Relaxed structures: MgV2O4

In MgV2O4, one V atom in 8 was replaced by Cu or Au. All runs used one cell of 28 atoms, in which the atoms and the lattice relaxed.

Cu substituting for V in MgV2O4 (I41/amd), 1 in 8, spin-polarized, relaxed in r2SCAN:
{"group": "P2/m", "cell": {"a": 5.89, "b": 5.831, "c": 8.602, "beta": 90.97}, "sites": [["Cu", "1c", 0, 0, 0.5], ["Mg", "2m", 0.2502, 0, 0.8811], ["Mg", "2n", 0.2455, 0.5, 0.6226], ["O", "2m", 0.0358, 0, 0.2326], ["O", "2m", 0.4965, 0, 0.2611], ["O", "2n", 0.0176, 0.5, 0.235], ["O", "2n", 0.4767, 0.5, 0.2413], ["O", "4o", 0.2557, 0.2357, 0.4798], ["O", "4o", 0.256, 0.2693, 0.0139], ["V", "1b", 0, 0.5, 0], ["V", "1e", 0.5, 0.5, 0], ["V", "1g", 0.5, 0, 0.5], ["V", "4o", 0.2542, 0.2421, 0.2513]]}

Cu substituting for V in MgV2O4 (I41/amd), 1 in 8, spin-polarized, relaxed in PBEsol:
{"group": "P2/m", "cell": {"a": 5.864, "b": 5.804, "c": 8.495, "beta": 92.02}, "sites": [["Cu", "1c", 0, 0, 0.5], ["Mg", "2m", 0.2455, 0, 0.8732], ["Mg", "2n", 0.2412, 0.5, 0.618], ["O", "2m", 0.0495, 0, 0.2363], ["O", "2m", 0.4892, 0, 0.2601], ["O", "2n", 0.0142, 0.5, 0.2381], ["O", "2n", 0.4924, 0.5, 0.2383], ["O", "4o", 0.253, 0.2704, 0.0093], ["O", "4o", 0.2611, 0.2369, 0.4774], ["V", "1b", 0, 0.5, 0], ["V", "1e", 0.5, 0.5, 0], ["V", "1g", 0.5, 0, 0.5], ["V", "4o", 0.2564, 0.258, 0.2467]]}

Cu substituting for V in MgV2O4 (I41/amd), 1 in 8, spin-polarized, relaxed in HSE03:
{"group": "P2/m", "cell": {"a": 5.896, "b": 5.876, "c": 8.56, "beta": 90.64}, "sites": [["Cu", "1c", 0, 0, 0.5], ["Mg", "2m", 0.2501, 0, 0.8816], ["Mg", "2n", 0.2466, 0.5, 0.6221], ["O", "2m", 0.0379, 0, 0.2304], ["O", "2m", 0.4927, 0, 0.2613], ["O", "2n", 0.0175, 0.5, 0.2349], ["O", "2n", 0.4727, 0.5, 0.2435], ["O", "4o", 0.2504, 0.2314, 0.4825], ["O", "4o", 0.2564, 0.2712, 0.0135], ["V", "1b", 0, 0.5, 0], ["V", "1e", 0.5, 0.5, 0], ["V", "1g", 0.5, 0, 0.5], ["V", "4o", 0.2525, 0.2439, 0.2503]]}

Cu substituting for V in MgV2O4 (I41/amd), 1 in 8, spin-polarized, relaxed in HSE06:
{"group": "P2/m", "cell": {"a": 5.893, "b": 5.879, "c": 8.555, "beta": 90.58}, "sites": [["Cu", "1c", 0, 0, 0.5], ["Mg", "2m", 0.2502, 0, 0.882], ["Mg", "2n", 0.2468, 0.5, 0.6222], ["O", "2m", 0.0374, 0, 0.2303], ["O", "2m", 0.4925, 0, 0.2612], ["O", "2n", 0.0182, 0.5, 0.2353], ["O", "2n", 0.4719, 0.5, 0.2435], ["O", "4o", 0.25, 0.2309, 0.4829], ["O", "4o", 0.2562, 0.2713, 0.0134], ["V", "1b", 0, 0.5, 0], ["V", "1e", 0.5, 0.5, 0], ["V", "1g", 0.5, 0, 0.5], ["V", "4o", 0.2522, 0.2433, 0.2503]]}

Au substituting for V in MgV2O4 (I41/amd), 1 in 8, spin-polarized, relaxed in r2SCAN:
{"group": "P2/m", "cell": {"a": 5.984, "b": 5.874, "c": 8.665, "beta": 92.06}, "sites": [["Au", "1c", 0, 0, 0.5], ["Mg", "2m", 0.2462, 0, 0.8829], ["Mg", "2n", 0.2483, 0.5, 0.6241], ["O", "2m", 0.0596, 0, 0.2052], ["O", "2m", 0.4985, 0, 0.7393], ["O", "2n", 0.0162, 0.5, 0.2339], ["O", "2n", 0.4833, 0.5, 0.235], ["O", "4o", 0.2599, 0.2759, 0.0103], ["O", "4o", 0.2804, 0.2526, 0.4702], ["V", "1b", 0, 0.5, 0], ["V", "1e", 0.5, 0.5, 0], ["V", "1g", 0.5, 0, 0.5], ["V", "4o", 0.26, 0.2494, 0.2463]]}

Au substituting for V in MgV2O4 (I41/amd), 1 in 8, spin-polarized, relaxed in PBEsol:
{"group": "P2/m", "cell": {"a": 5.927, "b": 5.812, "c": 8.617, "beta": 94.1}, "sites": [["Au", "1c", 0, 0, 0.5], ["Mg", "2m", 0.244, 0, 0.8717], ["Mg", "2n", 0.2389, 0.5, 0.6157], ["O", "2m", 0.0697, 0, 0.2109], ["O", "2m", 0.4971, 0, 0.2609], ["O", "2n", 0.0153, 0.5, 0.2379], ["O", "2n", 0.4982, 0.5, 0.2339], ["O", "4o", 0.2562, 0.2731, 0.0041], ["O", "4o", 0.2791, 0.2521, 0.4635], ["V", "1b", 0, 0.5, 0], ["V", "1e", 0.5, 0.5, 0], ["V", "1g", 0.5, 0, 0.5], ["V", "4o", 0.2612, 0.2628, 0.2366]]}

Au substituting for V in MgV2O4 (I41/amd), 1 in 8, spin-polarized, relaxed in HSE06 (doubtful):
{"group": "P2/m", "cell": {"a": 5.934, "b": 5.941, "c": 8.679, "beta": 91.25}, "sites": [["Au", "1d", 0.5, 0, 0], ["Mg", "2m", 0.2535, 0, 0.6159], ["Mg", "2n", 0.2591, 0.5, 0.8714], ["O", "2m", 0.0023, 0, 0.2338], ["O", "2m", 0.4473, 0, 0.2905], ["O", "2n", 0.0176, 0.5, 0.2559], ["O", "2n", 0.4778, 0.5, 0.2677], ["O", "4o", 0.2411, 0.2758, 0.4921], ["O", "4o", 0.2527, 0.2321, 0.0175], ["V", "1a", 0, 0, 0], ["V", "1f", 0, 0.5, 0.5], ["V", "1h", 0.5, 0.5, 0.5], ["V", "4o", 0.243, 0.2479, 0.2598]]}
